Computed properties of Cu2InAlS3Se (P1)

The starting structure is a calculated one from the Open Quantum Materials Database.

Method
We optimised the atoms and lattice with plane-wave r2SCAN in our DFT code. For comparison we relaxed it with the hybrid HSE06 (our DFT code), PBEsol (our DFT code) and the hybrid PBEsol0+SOC (our DFT code).

Computing times, on virtual CPUs of a shared AMD EPYC server
Method | k-points | One run
r2SCAN (our DFT code) | 5×5×5 | 2.9 min on 1 CPU
r2SCAN (GPAW) | 5×5×5 | not given
PBEsol (our DFT code) | 5×5×5 | 91 s on 1 CPU
r2SCAN+D3(BJ)+SOC (our DFT code) | 5×5×5 | 3.1 min on 4 CPUs
HSE06 (our DFT code) | 3×3×3 | 1.8 min on 1 CPU
PBEsol0+SOC (our DFT code) | 3×3×3 | 4 min on 8 CPUs
One run is the wall time to compute the 8-atom cell from scratch, at fixed geometry with those k-points, plus any analysis of its bands, orbitals and charges, which differs between methods. Semilocal runs correct the energies, forces and stresses of HSE06 (our DFT code) and PBEsol0+SOC (our DFT code) for a coarse k-mesh, and a single run's time leaves them out.

The formation energy's elemental references include the S8 molecule. PBEsol0 is a global hybrid on PBEsol. The HSE06 k-mesh is coarse, which can put its gap about 0.05 eV off.

Properties
Band gap (eV): r2SCAN gives 1.03, HSE06 gives 1.93, PBEsol gives 0.62, PBEsol0+SOC gives 2.62
Formation energy (eV/atom): r2SCAN gives −0.775, HSE06 gives −0.781, PBEsol gives −0.629
Volume per atom (Å³): r2SCAN gives 20.51, HSE06 gives 20.84, PBEsol gives 20.11, PBEsol0+SOC gives 20.13
Bulk modulus (GPa): PBEsol gives 79
Harmonic-mean electron mass (m_e): r2SCAN gives 0.173, HSE06 gives 0.196, PBEsol gives 0.118
Harmonic-mean hole mass (m_e): r2SCAN gives 0.55, HSE06 gives 0.54, PBEsol gives 0.39

In r2SCAN the gap is direct; the valence edge is mainly Cu d and S p.

Stability
At 0 K, r2SCAN finds no imaginary vibration at the zone centre.

Structure
The crystal is triclinic (P1). Its primitive cell in fractional coordinates:
a, b, c = 5.474, 5.479, 6.694 Å; α, β, γ = 113.84°, 114.14°, 90.21°
Al 0.4772 0.5173 0.9934
S 0.1311 0.6507 0.7543
S 0.3398 0.3933 0.2241
S 0.8556 0.8582 0.2238
Cu 0.003 0.0012 0.0013
Cu 0.208 0.7346 0.4726
Se 0.5945 0.1216 0.753
In 0.7347 0.2613 0.4856

Al has 3 S at 2.27 to 2.28 and 1 Se at 2.40 Å; In has 3 S at 2.48 to 2.49 and 1 Se at 2.57 Å; Cu has 3 S at 2.29 to 2.32 and 1 Se at 2.45 to 2.46 Å.